Relaxed structures: Mg3BN3

In Mg3BN3, a fraction x of the Mg atoms was replaced by Zn. Every composition used one cell of 14 atoms with 6 of these sites, and the atoms and the lattice relaxed.

Mg3Zn3B2N6 (I4mm), relaxed in PBEsol (VASP):
{"group": "I4mm", "cell": {"a": 4.337, "c": 15.444}, "sites": [["B", "4b", 0, 0.5, 0.2499], ["Mg", "2a", 0, 0, 0.8691], ["Mg", "4b", 0, 0.5, 0.0021], ["N", "2a", 0, 0, 0.5011], ["N", "2a", 0, 0, 0.9993], ["N", "4b", 0, 0.5, 0.1623], ["N", "4b", 0, 0.5, 0.3374], ["Zn", "2a", 0, 0, 0.1248], ["Zn", "2a", 0, 0, 0.3754], ["Zn", "2a", 0, 0, 0.6268]]}

MgZn5B2N6 (I4/mmm), relaxed in PBEsol (VASP):
{"group": "I4/mmm", "cell": {"a": 4.296, "c": 15.589}, "sites": [["B", "4e", 0, 0, 0.2569], ["Mg", "2b", 0, 0, 0.5], ["N", "4c", 0, 0.5, 0], ["N", "4e", 0, 0, 0.1704], ["N", "4e", 0, 0, 0.3439], ["Zn", "2a", 0, 0, 0], ["Zn", "8g", 0, 0.5, 0.1269]]}

Zn3BN3 (P4/mmm), relaxed in r2SCAN (VASP):
{"group": "P4/mmm", "cell": {"a": 3.036, "c": 7.905}, "sites": [["B", "1b", 0, 0, 0.5], ["N", "1c", 0.5, 0.5, 0], ["N", "2g", 0, 0, 0.3301], ["Zn", "1a", 0, 0, 0], ["Zn", "2h", 0.5, 0.5, 0.2535]]}
